Relaxed structures: CoIn2

Films of CoIn2 with (010) faces were cut to different thicknesses. Each has the bulk's composition, and bare surfaces. The in-plane lattice was held at the bulk's, and all atoms relaxed.

The (010) surface of CoIn2 (Fddd), 4.7 Å film, spin-polarized, relaxed in PBEsol:
12
Lattice="9.1603 0.0001 0 -1.4502 4.9461 0 0 0 17.0533" pbc="T T F"
In -0.725 2.473 6.725
In 2.28 2.058 7.143
In 5.431 2.888 7.143
Co 6.87 0.653 7.615
Co 0.84 4.294 7.615
In 4.58 0 8.403
In 0 0 8.65
Co 2.29 0.653 9.438
Co 5.421 4.294 9.438
In 6.86 2.058 9.91
In 0.85 2.888 9.91
In 3.855 2.473 10.328

The (010) surface of CoIn2 (Fddd), 4.7 Å film, spin-polarized, relaxed in r2SCAN (doubtful):
12
Lattice="9.2153 0.0104 0 -1.4533 4.9568 0 0 0 17.0533" pbc="T T F"
In -0.727 2.478 6.591
In 2.38 2.052 7.103
In 5.382 2.915 7.103
Co 6.861 0.689 7.582
Co 0.901 4.278 7.582
In 0 0 8.407
In 4.608 0.005 8.646
Co 2.254 0.684 9.471
Co 5.508 4.283 9.471
In 6.987 2.058 9.95
In 0.775 2.91 9.95
In 3.881 2.484 10.462

The (010) surface of CoIn2 (Fddd), 7.0 Å film, spin-polarized, relaxed in PBEsol:
18
Lattice="9.1603 0.0001 0 -1.4502 4.9461 0 0 0 19.3916" pbc="T T F"
In -0.725 2.473 6.613
In 2.361 2.032 7.171
In 5.349 2.914 7.171
Co 6.812 0.641 7.62
Co 0.898 4.305 7.62
In 0 0 8.14
In 4.58 0 8.584
Co 2.177 0.638 9.696
In 6.918 2.028 9.696
In 0.792 2.918 9.696
Co 5.533 4.308 9.696
In 3.855 2.473 10.807
In 0 0 11.252
Co 1.63 1.808 11.771
Co 6.08 3.138 11.771
In 6.076 0.435 12.22
In 1.634 4.511 12.22
In -0.725 2.473 12.779

The (010) surface of CoIn2 (Fddd), 7.0 Å film, spin-polarized, relaxed in r2SCAN (doubtful):
18
Lattice="9.2153 0.0104 0 -1.4533 4.9568 0 0 0 19.3916" pbc="T T F"
In -0.727 2.478 6.528
In 2.399 2.056 7.104
In 5.363 2.911 7.104
Co 6.836 0.649 7.564
Co 0.926 4.318 7.564
In 0 0 8.071
In 4.608 0.005 8.626
Co 2.159 0.633 9.696
In 6.953 2.038 9.696
In 0.809 2.929 9.696
Co 5.603 4.334 9.696
In 3.881 2.484 10.766
In 0 0 11.32
Co 1.658 1.822 11.828
Co 6.104 3.145 11.828
In 6.086 0.445 12.287
In 1.676 4.522 12.287
In -0.727 2.478 12.864

The (010) surface of CoIn2 (Fddd), 9.4 Å film, spin-polarized, relaxed in PBEsol:
24
Lattice="9.1603 0.0001 0 -1.4502 4.9461 0 0 0 21.7299" pbc="T T F"
In -0.725 2.473 6.605
In 2.36 1.974 7.186
In 5.35 2.973 7.186
Co 6.816 0.74 7.629
Co 0.895 4.207 7.629
In 0 0 8.16
In 4.58 0 8.531
Co 2.202 0.527 9.606
Co 5.508 4.419 9.606
In 6.896 2.169 9.775
In 0.814 2.777 9.775
In 3.855 2.473 10.501
In 0 0 11.229
In 6.12 0.304 11.955
In 1.591 4.642 11.955
Co 1.653 1.946 12.124
Co 6.057 3 12.124
In -0.725 2.473 13.199
In 3.855 2.473 13.57
Co 6.2 1.734 14.101
Co 1.51 3.213 14.101
In 1.495 0.5 14.544
In 6.215 4.447 14.544
In 4.58 0 15.125

The (010) surface of CoIn2 (Fddd), 9.4 Å film, spin-polarized, relaxed in r2SCAN (doubtful):
24
Lattice="9.2153 0.0104 0 -1.4533 4.9568 0 0 0 21.7299" pbc="T T F"
In -0.727 2.478 6.542
In 2.401 2.012 7.147
In 5.362 2.956 7.147
Co 6.856 0.721 7.579
Co 0.906 4.246 7.579
In 0 0 8.074
In 4.608 0.005 8.522
Co 2.201 0.539 9.612
Co 5.561 4.428 9.612
In 6.942 2.152 9.743
In 0.82 2.815 9.743
In 3.881 2.484 10.502
In 0 0 11.228
In 6.154 0.342 11.987
In 1.608 4.625 11.987
Co 1.68 1.945 12.118
Co 6.082 3.022 12.118
In -0.727 2.478 13.208
In 3.881 2.484 13.656
Co 6.241 1.773 14.151
Co 1.521 3.194 14.151
In 1.481 0.472 14.583
In 6.282 4.495 14.583
In 4.608 0.005 15.188
